Relaxed structures: CdAs2

A uniaxial stress strained CdAs2 along [110]. Positive strain is tensile. The atoms and the rest of the lattice relaxed, so that the only stress is the imposed one.

CdAs2 (I4122), -0.8% uniaxial strain along [110], relaxed in r2SCAN (VASP):
{"group": "F222", "cell": {"a": 4.726, "b": 11.294, "c": 11.386}, "sites": [["As", "16k", 0.1244, 0.1555, 0.5941], ["Cd", "4a", 0, 0, 0], ["Cd", "4c", 0.25, 0.25, 0.25]]}

CdAs2 (I4122), -0.8% uniaxial strain along [110], relaxed in PBEsol (VASP):
{"group": "F222", "cell": {"a": 4.69, "b": 11.163, "c": 11.251}, "sites": [["As", "16k", 0.1243, 0.1537, 0.596], ["Cd", "4a", 0, 0, 0], ["Cd", "4c", 0.25, 0.25, 0.25]]}

CdAs2 (I4122), -1.6% uniaxial strain along [110], relaxed in r2SCAN (VASP):
{"group": "F222", "cell": {"a": 4.742, "b": 11.203, "c": 11.381}, "sites": [["As", "16k", 0.1239, 0.1551, 0.5942], ["Cd", "4a", 0, 0, 0], ["Cd", "4c", 0.25, 0.25, 0.25]]}

CdAs2 (I4122), -1.6% uniaxial strain along [110], relaxed in PBEsol (VASP):
{"group": "F222", "cell": {"a": 4.707, "b": 11.073, "c": 11.248}, "sites": [["As", "16k", 0.1237, 0.1532, 0.5961], ["Cd", "4a", 0, 0, 0], ["Cd", "4c", 0.25, 0.25, 0.25]]}

CdAs2 (I4122), -2.4% uniaxial strain along [110], relaxed in r2SCAN (VASP):
{"group": "F222", "cell": {"a": 4.757, "b": 11.112, "c": 11.383}, "sites": [["As", "16k", 0.1232, 0.1546, 0.5944], ["Cd", "4a", 0, 0, 0], ["Cd", "4c", 0.25, 0.25, 0.25]]}

CdAs2 (I4122), -2.4% uniaxial strain along [110], relaxed in PBEsol (VASP):
{"group": "F222", "cell": {"a": 4.724, "b": 10.983, "c": 11.245}, "sites": [["As", "16k", 0.123, 0.1527, 0.5962], ["Cd", "4a", 0, 0, 0], ["Cd", "4c", 0.25, 0.25, 0.25]]}

CdAs2 (I4122), -2.4% uniaxial strain along [110], other dimensions held, relaxed in r2SCAN (VASP):
{"group": "F222", "cell": {"a": 4.713, "b": 11.112, "c": 11.385}, "sites": [["As", "16k", 0.1232, 0.1545, 0.5945], ["Cd", "4a", 0, 0, 0], ["Cd", "4c", 0.25, 0.25, 0.25]]}

CdAs2 (I4122), -2.4% uniaxial strain along [110], other dimensions held, relaxed in PBEsol (VASP):
{"group": "F222", "cell": {"a": 4.674, "b": 10.983, "c": 11.253}, "sites": [["As", "16k", 0.1229, 0.1526, 0.5963], ["Cd", "4a", 0, 0, 0], ["Cd", "4c", 0.25, 0.25, 0.25]]}
